Crystal record: CsRb3Cu2Sn2 (Pm)

This crystal was built from CsRb3Zn2Sn2 (Pm) by replacing Zn by Cu.

PBEsol: plane-wave DFT (VASP), gave the structure
PET-OMAD-S: machine-learned potential, relaxed for itself
mTASK: meta-GGA DFT (VASP), at the PBEsol geometry
r2SCAN: meta-GGA DFT (VASP), relaxed for itself

Computing times, on virtual CPUs of a shared Intel Xeon server
Method | k-points | One run
PBEsol (VASP) | 6×6×6 | 2.6 min on 8 CPUs
mTASK (VASP) | 6×6×6 | 53 min on 8 CPUs
r2SCAN (VASP) | 6×6×6 | 5.5 min on 16 CPUs
HSE12s (VASP) | 3×3×3 | 7.8 min on 16 CPUs
HSE06 (VASP) | 3×3×3 | 7.5 min on 16 CPUs
PET-OMAD-S | n/a | under 1 s on 1 CPU
One run is the wall time to compute the 8-atom cell from scratch, at fixed geometry with those k-points, plus any analysis of its bands, orbitals and charges, which differs between methods.

The cell's proportions changed by 27% as it relaxed. The relaxed crystal lies within 0.1 Å of the higher symmetry Amm2. In a test of crystals so near a higher symmetry, about one in twenty had stopped over 1 meV per atom short of its minimum. mTASK is a more strongly nonlocal form of the meta-GGA TASK, made for the gaps of low-dimensional materials. The density of states is a broadened average over interpolated bands, and can be 20% or more from the value at the Fermi level itself.

The crystal is monoclinic (Pm). Its primitive cell in POSCAR format:
CsRb3Cu2Sn2
1.0
6.185 0 -0.5149
0 6.72 0
-2.4922 0 7.5771
Cu Rb Sn Cs
2 3 2 1
Direct
0.4754 0.31 0.7988
0.4754 0.69 0.7988
0.7305 0 0.3091
0.9146 0.5 0.6786
0.253 0.5 0.3563
0.382 0 0.6114
0.6186 0.5 0.0887
0.0587 0 0.9649

At 0 K, PET-OMAD-S finds no imaginary vibration in a supercell of 64 atoms. In PBEsol it is unstable against its elements.

Property | Method and value
Formation energy (eV/atom) | PBEsol gives 0.021, PET-OMAD-S gives 0.028, r2SCAN gives −0.047
Volume per atom (Å³) | PBEsol gives 38.29, PET-OMAD-S gives 38.37, r2SCAN gives 39.71
Bulk modulus (GPa) | PET-OMAD-S gives 13
Density of states at E_F (states/eV per atom) | PBEsol gives 0.71, mTASK gives 0.63, r2SCAN gives 0.68

It has no band gap in PBEsol. Local-orbital LDA in the program SIESTA disagrees on the volume per atom, giving 35.18 Å³.